Relaxed structures: Cd3Zn3S2Te4

In Cd3Zn3S2Te4, every S atom was replaced by O or Se. Each began in the structure of Cd3Zn3S2Te4, and the atoms and the lattice relaxed within its symmetry.

Cd3Zn3S2Te4 (Cm), relaxed in r2SCAN:
{"group": "Cm", "cell": {"a": 22.509, "b": 4.294, "c": 7.071, "beta": 90.09}, "sites": [["Cd", "2a", 0.2176, 0, 0.011], ["Cd", "2a", 0.3888, 0.5, 0.9646], ["Cd", "2a", 0.4468, 0, 0.5147], ["S", "2a", 0.059, 0.5, 0.6318], ["S", "2a", 0.387, 0.5, 0.6074], ["Te", "2a", 0.1016, 0, 0.137], ["Te", "2a", 0.221, 0, 0.6167], ["Te", "2a", 0.281, 0.5, 0.1489], ["Te", "2a", 0.4508, 0, 0.1135], ["Zn", "2a", 0.0574, 0.5, 0.967], ["Zn", "2a", 0.1039, 0, 0.5189], ["Zn", "2a", 0.2851, 0.5, 0.5186]]}

Cd3Zn3S2Te4 (Cm), relaxed in r2SCAN+D3(BJ):
{"group": "Cm", "cell": {"a": 22.376, "b": 4.265, "c": 7.033, "beta": 90.09}, "sites": [["Cd", "2a", 0.2174, 0, 0.0107], ["Cd", "2a", 0.3887, 0.5, 0.9636], ["Cd", "2a", 0.4471, 0, 0.5148], ["S", "2a", 0.0592, 0.5, 0.6317], ["S", "2a", 0.3871, 0.5, 0.6065], ["Te", "2a", 0.1014, 0, 0.1379], ["Te", "2a", 0.2208, 0, 0.6165], ["Te", "2a", 0.2811, 0.5, 0.1493], ["Te", "2a", 0.4508, 0, 0.1137], ["Zn", "2a", 0.0575, 0.5, 0.9669], ["Zn", "2a", 0.1038, 0, 0.5194], ["Zn", "2a", 0.2851, 0.5, 0.5192]]}

Cd3Zn3O2Te4 (Cm), relaxed in PBEsol:
{"group": "Cm", "cell": {"a": 23.26, "b": 3.901, "c": 6.601, "beta": 90.29}, "sites": [["Cd", "2a", 0.2182, 0, 0.9697], ["Cd", "2a", 0.3878, 0.5, 0.0564], ["Cd", "2a", 0.441, 0, 0.4595], ["O", "2a", 0.0408, 0.5, 0.385], ["O", "2a", 0.3962, 0.5, 0.3865], ["Te", "2a", 0.1022, 0, 0.8788], ["Te", "2a", 0.2392, 0, 0.3779], ["Te", "2a", 0.2921, 0.5, 0.8268], ["Te", "2a", 0.4573, 0, 0.889], ["Zn", "2a", 0.0548, 0.5, 0.0899], ["Zn", "2a", 0.0577, 0, 0.4932], ["Zn", "2a", 0.3128, 0.5, 0.4373]]}

Cd3Zn3O2Te4 (Cm), relaxed in r2SCAN+D3(BJ):
{"group": "Cm", "cell": {"a": 23.15, "b": 3.949, "c": 6.588, "beta": 90.21}, "sites": [["Cd", "2a", 0.2188, 0, 0.0321], ["Cd", "2a", 0.3887, 0.5, 0.9411], ["Cd", "2a", 0.4395, 0, 0.5394], ["O", "2a", 0.0412, 0.5, 0.6169], ["O", "2a", 0.3955, 0.5, 0.6103], ["Te", "2a", 0.1028, 0, 0.1246], ["Te", "2a", 0.2377, 0, 0.6217], ["Te", "2a", 0.2928, 0.5, 0.1698], ["Te", "2a", 0.4569, 0, 0.1099], ["Zn", "2a", 0.0554, 0.5, 0.9135], ["Zn", "2a", 0.0595, 0, 0.5101], ["Zn", "2a", 0.311, 0.5, 0.5606]]}

Cd3Zn3Se2Te4 (Cm), relaxed in r2SCAN:
{"group": "Cm", "cell": {"a": 22.827, "b": 4.356, "c": 7.171, "beta": 90.06}, "sites": [["Cd", "2a", 0.218, 0, 0.0059], ["Cd", "2a", 0.3892, 0.5, 0.9772], ["Cd", "2a", 0.4471, 0, 0.5102], ["Se", "2a", 0.0604, 0.5, 0.6327], ["Se", "2a", 0.385, 0.5, 0.6099], ["Te", "2a", 0.1033, 0, 0.1365], ["Te", "2a", 0.2209, 0, 0.6149], ["Te", "2a", 0.2796, 0.5, 0.1445], ["Te", "2a", 0.4512, 0, 0.1151], ["Zn", "2a", 0.0578, 0.5, 0.9806], ["Zn", "2a", 0.1072, 0, 0.5121], ["Zn", "2a", 0.2803, 0.5, 0.5104]]}

Cd3Zn3Se2Te4 (Cm), relaxed in PBEsol:
{"group": "Cm", "cell": {"a": 22.616, "b": 4.32, "c": 7.11, "beta": 90.05}, "sites": [["Cd", "2a", 0.218, 0, 0.006], ["Cd", "2a", 0.3892, 0.5, 0.9778], ["Cd", "2a", 0.4471, 0, 0.5102], ["Se", "2a", 0.0603, 0.5, 0.6315], ["Se", "2a", 0.3852, 0.5, 0.6104], ["Te", "2a", 0.1031, 0, 0.1361], ["Te", "2a", 0.2208, 0, 0.615], ["Te", "2a", 0.2795, 0.5, 0.1447], ["Te", "2a", 0.4513, 0, 0.1156], ["Zn", "2a", 0.058, 0.5, 0.9795], ["Zn", "2a", 0.107, 0, 0.5117], ["Zn", "2a", 0.2804, 0.5, 0.5114]]}

Cd3Zn3Se2Te4 (Cm), relaxed in r2SCAN+D3(BJ):
{"group": "Cm", "cell": {"a": 22.691, "b": 4.326, "c": 7.132, "beta": 90.06}, "sites": [["Cd", "2a", 0.2179, 0, 0.0056], ["Cd", "2a", 0.3891, 0.5, 0.9765], ["Cd", "2a", 0.4473, 0, 0.5103], ["Se", "2a", 0.0606, 0.5, 0.6327], ["Se", "2a", 0.385, 0.5, 0.6092], ["Te", "2a", 0.1031, 0, 0.1372], ["Te", "2a", 0.2207, 0, 0.6147], ["Te", "2a", 0.2796, 0.5, 0.1449], ["Te", "2a", 0.4513, 0, 0.1152], ["Zn", "2a", 0.0579, 0.5, 0.9803], ["Zn", "2a", 0.1071, 0, 0.5123], ["Zn", "2a", 0.2803, 0.5, 0.5109]]}

Cd3Zn3Se2Te4 (Cm), held on the lattice of Cd3Zn3S2Te4, relaxed in r2SCAN:
{"group": "Cm", "cell": {"a": 22.503, "b": 4.296, "c": 7.07, "beta": 90.09}, "sites": [["Cd", "2a", 0.2176, 0, 0.0058], ["Cd", "2a", 0.3889, 0.5, 0.9758], ["Cd", "2a", 0.4477, 0, 0.5107], ["Se", "2a", 0.061, 0.5, 0.6325], ["Se", "2a", 0.3852, 0.5, 0.608], ["Te", "2a", 0.1028, 0, 0.138], ["Te", "2a", 0.2208, 0, 0.6145], ["Te", "2a", 0.2795, 0.5, 0.1451], ["Te", "2a", 0.4512, 0, 0.1151], ["Zn", "2a", 0.058, 0.5, 0.9801], ["Zn", "2a", 0.1071, 0, 0.5127], ["Zn", "2a", 0.2803, 0.5, 0.5117]]}

Cd3Zn3Se2Te4 (Cm), held on the lattice of Cd3Zn3S2Te4, relaxed in PBEsol:
{"group": "Cm", "cell": {"a": 22.287, "b": 4.258, "c": 7.008, "beta": 90.06}, "sites": [["Cd", "2a", 0.2175, 0, 0.006], ["Cd", "2a", 0.389, 0.5, 0.9762], ["Cd", "2a", 0.4477, 0, 0.5106], ["Se", "2a", 0.0609, 0.5, 0.6313], ["Se", "2a", 0.3855, 0.5, 0.6083], ["Te", "2a", 0.1026, 0, 0.1378], ["Te", "2a", 0.2207, 0, 0.6148], ["Te", "2a", 0.2794, 0.5, 0.1455], ["Te", "2a", 0.4513, 0, 0.1155], ["Zn", "2a", 0.0582, 0.5, 0.9789], ["Zn", "2a", 0.107, 0, 0.5124], ["Zn", "2a", 0.2803, 0.5, 0.5129]]}

Cd3Zn3Se2Te4 (Cm), held on the lattice of Cd3Zn3S2Te4, relaxed in r2SCAN+D3(BJ):
{"group": "Cm", "cell": {"a": 22.37, "b": 4.267, "c": 7.032, "beta": 90.09}, "sites": [["Cd", "2a", 0.2173, 0, 0.0055], ["Cd", "2a", 0.3888, 0.5, 0.9748], ["Cd", "2a", 0.448, 0, 0.5108], ["Se", "2a", 0.0611, 0.5, 0.6327], ["Se", "2a", 0.3852, 0.5, 0.6071], ["Te", "2a", 0.1026, 0, 0.1388], ["Te", "2a", 0.2207, 0, 0.6144], ["Te", "2a", 0.2795, 0.5, 0.1455], ["Te", "2a", 0.4513, 0, 0.1152], ["Zn", "2a", 0.0581, 0.5, 0.9799], ["Zn", "2a", 0.1071, 0, 0.5131], ["Zn", "2a", 0.2803, 0.5, 0.5121]]}
